Relaxed structures: Ti8In

In Ti8In, every Ti atom was replaced by Sc or Zr. Each began in the structure of Ti8In, and the atoms and the lattice relaxed within its symmetry.

Ti8In (I4/mmm), relaxed in TM (VASP):
{"group": "I4/mmm", "cell": {"a": 8.901, "c": 3.971}, "sites": [["In", "2a", 0, 0, 0], ["Ti", "8h", 0.1711, 0.1711, 0.5], ["Ti", "8i", 0, 0.3379, 0]]}

Ti8In (I4/mmm), relaxed in HSE06 (our DFT code):
{"group": "I4/mmm", "cell": {"a": 8.878, "c": 4.03}, "sites": [["In", "2a", 0, 0, 0], ["Ti", "8h", 0.1731, 0.1731, 0.5], ["Ti", "8i", 0, 0.3406, 0]]}

Ti8In (I4/mmm), relaxed in LDA (CP2K):
{"group": "I4/mmm", "cell": {"a": 8.832, "c": 3.813}, "sites": [["In", "2a", 0, 0, 0], ["Ti", "8h", 0.1722, 0.1722, 0.5], ["Ti", "8i", 0, 0.338, 0]]}

Sc8In (I4/mmm), relaxed in PBEsol (our DFT code):
{"group": "I4/mmm", "cell": {"a": 9.66, "c": 4.47}, "sites": [["In", "2a", 0, 0, 0], ["Sc", "8h", 0.1632, 0.1632, 0.5], ["Sc", "8i", 0, 0.3348, 0]]}

Sc8In (I4/mmm), relaxed in LDA (CP2K):
{"group": "I4/mmm", "cell": {"a": 9.538, "c": 4.405}, "sites": [["In", "2a", 0, 0, 0], ["Sc", "8h", 0.1627, 0.1627, 0.5], ["Sc", "8i", 0, 0.3345, 0]]}

Zr8In (I4/mmm), relaxed in PBEsol (our DFT code):
{"group": "I4/mmm", "cell": {"a": 9.651, "c": 4.256}, "sites": [["In", "2a", 0, 0, 0], ["Zr", "8h", 0.166, 0.166, 0.5], ["Zr", "8i", 0, 0.333, 0]]}

Zr8In (I4/mmm), relaxed in TM (VASP):
{"group": "I4/mmm", "cell": {"a": 9.702, "c": 4.325}, "sites": [["In", "2a", 0, 0, 0], ["Zr", "8h", 0.1658, 0.1658, 0.5], ["Zr", "8i", 0, 0.333, 0]]}

Zr8In (I4/mmm), relaxed in HSE06 (our DFT code):
{"group": "I4/mmm", "cell": {"a": 9.745, "c": 4.375}, "sites": [["In", "2a", 0, 0, 0], ["Zr", "8h", 0.1683, 0.1683, 0.5], ["Zr", "8i", 0, 0.3348, 0]]}

Zr8In (I4/mmm), relaxed in LDA (CP2K):
{"group": "I4/mmm", "cell": {"a": 9.605, "c": 4.176}, "sites": [["In", "2a", 0, 0, 0], ["Zr", "8h", 0.1661, 0.1661, 0.5], ["Zr", "8i", 0, 0.3329, 0]]}

Zr8In (I4/mmm), held on the lattice of Ti8In, relaxed in r2SCAN (our DFT code):
{"group": "I4/mmm", "cell": {"a": 8.941, "c": 3.988}, "sites": [["In", "2a", 0, 0, 0], ["Zr", "8h", 0.1654, 0.1654, 0.5], ["Zr", "8i", 0, 0.3321, 0]]}

Zr8In (I4/mmm), held on the lattice of Ti8In, relaxed in PBEsol (our DFT code):
{"group": "I4/mmm", "cell": {"a": 8.872, "c": 3.911}, "sites": [["In", "2a", 0, 0, 0], ["Zr", "8h", 0.1656, 0.1656, 0.5], ["Zr", "8i", 0, 0.332, 0]]}

Zr8In (I4/mmm), held on the lattice of Ti8In, relaxed in LDA (CP2K):
{"group": "I4/mmm", "cell": {"a": 8.833, "c": 3.813}, "sites": [["In", "2a", 0, 0, 0], ["Zr", "8h", 0.1662, 0.1662, 0.5], ["Zr", "8i", 0, 0.332, 0]]}
